Cu5Ag (P-6m2)

This crystal was built from Au5Ag (P-6m2) by replacing Au by Cu.

Method
The geometry is from r2SCAN (500 eV cutoff) under symmetry constraints. Values from the hybrid HSE06 follow a separate relaxation.

Computing times, on virtual CPUs of a shared Intel Xeon server
Method | k-points | One run
r2SCAN | 16×16×3 | 99 s on 1 CPU
r2SCAN+rVV10 | 16×16×3 | 49 s on 1 CPU
HSE06 | 13×13×3 | 78 s on 6 CPUs
HISS | 13×13×3 | 77 s on 6 CPUs
One run is the wall time to compute the 6-atom cell from scratch, at fixed geometry with those k-points, plus any analysis of its bands, orbitals and charges, which differs between methods.

The plasma energy is the unscreened one, from the bands' slopes on the Fermi surface, which was sampled on a fine grid of its own, and not on the k-mesh. It is not the plasmon's energy, which is shifted by transitions between bands. Among metals that have been measured, Drude fits to optical data mostly come within 10% of such values for simple and noble metals. They are up to about 40% lower for transition metals and their compounds, and lower still for strongly correlated ones. The mean over directions is a root mean square. The resistivity is only the part that phonons cause in a perfect, ordered crystal, by the Boltzmann equation with harmonic phonons and no thermal expansion. In tests, half of 74 compounds measured 1.1 to 2 times r2SCAN's value, or 1.2 to 2.1 times PBEsol's, in part from their defects. A quarter measured more, carbides often several times as much, and a few about a third less than was computed. The mean over directions is the inverse of the mean conductivity, and is near a polycrystal's value. HSE06 tends to make a metal's bands too wide and its moments too large, so a GGA is often nearer to measurement.

Structure
The crystal is hexagonal, P-6m2 (No. 187), with a = 2.627 Å, c = 12.625 Å. Its sites are Ag 1e (2/3, 1/3, 0); Cu 1b (0, 0, 1/2), 2i (2/3, 1/3, 0.3405), 2g (0, 0, 0.1822).

Properties
Method | Formation energy (eV/atom) | Volume per atom (Å³) | Resistivity from phonons at 300 K (mean over directions), in μΩ cm | Drude plasma energy (mean over directions), in eV
r2SCAN | 0.096 | 12.58 | 2.87 | 8.63
HSE06 | 0.074 | 13.13 | n/a | n/a

It has no band gap in r2SCAN. It has none in HSE06 or HISS either.

Stability
At 0 K, r2SCAN finds no imaginary vibration in a supercell of 192 atoms. In r2SCAN it is unstable against its elements.